Relaxed structures: Al2B2N3P

In Al2B2N3P, every P atom was replaced by As or Sb. Each began in the structure of Al2B2N3P, and the atoms and the lattice relaxed within its symmetry.

Al2B2N3P (Pmm2), unstable to distortion according to a learned potential, relaxed in PBE+D3(BJ):
{"group": "Pmm2", "cell": {"a": 2.987, "b": 6.643, "c": 5.236}, "sites": [["Al", "1a", 0, 0, 0.0073], ["Al", "1c", 0.5, 0, 0.5085], ["B", "1b", 0, 0.5, 0.0348], ["B", "1d", 0.5, 0.5, 0.4515], ["N", "1a", 0, 0, 0.676], ["N", "1b", 0, 0.5, 0.3202], ["N", "1c", 0.5, 0, 0.1768], ["P", "1d", 0.5, 0.5, 0.8249]]}
